Crystal record: CaLa5Au6 (Immm)

The starting structure is a calculated one from the Alexandria database (agm006106306).

Method
Our DFT code relaxed the cell in r2SCAN, with our DFT code's soft PAW datasets, plane waves to 500 eV, Gaussian smearing of 0.1 eV. That geometry also served for the hybrid HSE06 (our DFT code). A copy was also relaxed with PBEsol (our DFT code) and the machine-learned potential MACE-MPA-0.

Computing times, on virtual CPUs of a shared AMD EPYC server
Method | k-points | One run
r2SCAN (our DFT code) | 6×6×6 | 68 s on 2 CPUs
r2SCAN (VASP) | 6×6×6 | not given
PBEsol (our DFT code) | 6×6×6 | 92 s on 1 CPU
r2SCAN-L (VASP) | 6×6×6 | not given
MS1 (VASP) | 6×6×6 | not given
HSE06 (our DFT code) | 6×6×6 | 87 s on 16 CPUs
MACE-MPA-0 | n/a | under 1 s on 1 CPU
One run is the wall time to compute the 12-atom cell from scratch, at fixed geometry with those k-points, plus any analysis of its bands, orbitals and charges, which differs between methods.

HSE06 tends to make a metal's bands too wide and its moments too large, so a GGA is often nearer to measurement. The density of states is a broadened average over interpolated bands, and can be 20% or more from the value at the Fermi level itself.

Structure
The crystal is orthorhombic (Immm). Its primitive cell in extended XYZ format, in Å:
12
Lattice="5.317 0 0 0 7.4972 0 2.6585 -3.7486 7.9444" pbc="T T T"
Ca 0 0 0
La 0 3.749 0
La 5.317 0 5.252
La 2.659 3.749 2.692
La 2.659 0 2.543
La 5.317 3.749 5.401
Au 2.659 5.548 0
Au 2.659 1.949 0
Au 5.317 1.894 2.66
Au 2.659 1.854 5.285
Au 5.317 5.603 2.66
Au 2.659 -1.854 5.285

Properties
Property | r2SCAN | HSE06 | PBEsol | MACE-MPA-0
Formation energy (eV/atom) | −0.848 | n/a | −0.746 | −0.798
Volume per atom (Å³) | 26.39 | n/a | 25.33 | 26.65
Bulk modulus (GPa) | n/a | n/a | 70 | 59
Density of states within 0.4 eV of E_F (states/eV per atom) | 0.77 | 0.62 | 0.85 | n/a
Shear modulus (GPa) | n/a | n/a | 21 | 19
Debye temperature from elasticity (K) | n/a | n/a | 162 | 154
Highest phonon at Γ (cm⁻¹) | n/a | n/a | 161 | 138

It has no band gap in r2SCAN. It has none in HSE06 either.

Stability
At 0 K, PBEsol finds no imaginary vibration at the zone centre.